Hexagonal Ag2GaAlO4 from first principles

Ag2GaAlO4 was derived from Cu2GaAlO4 (P-6m2; itself made from CuGaO2 by substitution) by replacing Cu by Ag.

How was it computed?
The geometry is from PBE (VASP, 520 eV cutoff) under symmetry constraints. Values from the machine-learned potential MACE-MPA-0 follow a separate relaxation.

Computing times, on virtual CPUs of a shared server
Method | k-points | One run
PBE (VASP) | 10×10×1 | 4.8 min on 1 CPU
MACE-MPA-0 | n/a | under 1 s on 1 CPU
One run is the wall time to compute the 16-atom cell from scratch, at fixed geometry with those k-points, plus any analysis of its bands, orbitals and charges, which differs between methods.

Where are the atoms?
The crystal is hexagonal (P-6m2). Its primitive cell in extended XYZ format, in Å:
16
Lattice="2.9762 0 0 -1.4881 2.5775 0 0 0 24.8896" pbc="T T T"
O 0 1.718 2.124
O 1.488 0.859 8.255
O 0 1.718 22.766
O 1.488 0.859 4.014
O 0 1.718 14.563
O 1.488 0.859 20.876
O 0 1.718 10.327
O 1.488 0.859 16.634
Al 0 0 21.821
Al 0 0 3.069
Ag 1.488 0.859 6.138
Ag 0 1.718 0
Ag 1.488 0.859 18.752
Ag 0 1.718 12.445
Ga 0 0 9.291
Ga 0 0 15.598

Al has 6 O at 1.96 Å; Ga has 6 O at 2.01 Å.

What does the calculation predict?
Property | PBE | MACE-MPA-0
Band gap (eV) | 0.91 | n/a
Formation energy (eV/atom) | −1.600 | −1.727
Volume per atom (Å³) | 11.93 | 12.02
Bulk modulus (GPa) | n/a | 148
Harmonic-mean electron mass (m_e) | 0.410 | n/a

In PBE the gap is indirect; the valence edge is mainly Ag d and O p.

What is known of its stability?
At 0 K, MACE-MPA-0 finds no imaginary vibration in a supercell of 64 atoms.